Relaxed structures: K2AgAlCl6

Biaxial strain was applied to K2AgAlCl6 in the (001) plane. Positive strain is tensile. The atoms and the rest of the lattice relaxed, so that the only stress is the imposed one.

K2AgAlCl6 (Fm-3m), unstable to distortion according to a learned potential, relaxed in PBE:
{"group": "Fm-3m", "cell": {"a": 10.147}, "sites": [["Ag", "4b", 0, 0, 0.5], ["Al", "4a", 0, 0, 0], ["Cl", "24e", 0, 0, 0.2317], ["K", "8c", 0.25, 0.25, 0.25]]}

K2AgAlCl6 (Fm-3m), -0.8% biaxial strain in the (001) plane, relaxed in PBE:
{"group": "I4/mmm", "cell": {"a": 7.118, "c": 10.228}, "sites": [["Ag", "2b", 0, 0, 0.5], ["Al", "2a", 0, 0, 0], ["Cl", "4e", 0, 0, 0.23], ["Cl", "8h", 0.2329, 0.2329, 0], ["K", "4d", 0, 0.5, 0.25]]}

K2AgAlCl6 (Fm-3m), +0.8% biaxial strain in the (001) plane, relaxed in PBE:
{"group": "I4/mmm", "cell": {"a": 7.233, "c": 10.07}, "sites": [["Ag", "2b", 0, 0, 0.5], ["Al", "2a", 0, 0, 0], ["Cl", "4e", 0, 0, 0.2335], ["Cl", "8h", 0.2302, 0.2302, 0], ["K", "4d", 0, 0.5, 0.25]]}

K2AgAlCl6 (Fm-3m), +1.6% biaxial strain in the (001) plane, relaxed in PBE:
{"group": "I4/mmm", "cell": {"a": 7.29, "c": 9.997}, "sites": [["Ag", "2b", 0, 0, 0.5], ["Al", "2a", 0, 0, 0], ["Cl", "4e", 0, 0, 0.2355], ["Cl", "8h", 0.2286, 0.2286, 0], ["K", "4d", 0, 0.5, 0.25]]}

K2AgAlCl6 (Fm-3m), +1.6% biaxial strain in the (001) plane, other dimensions held, relaxed in PBE:
{"group": "I4/mmm", "cell": {"a": 7.29, "c": 10.147}, "sites": [["Ag", "2b", 0, 0, 0.5], ["Al", "2a", 0, 0, 0], ["Cl", "4e", 0, 0, 0.2331], ["Cl", "8h", 0.2291, 0.2291, 0], ["K", "4d", 0, 0.5, 0.25]]}
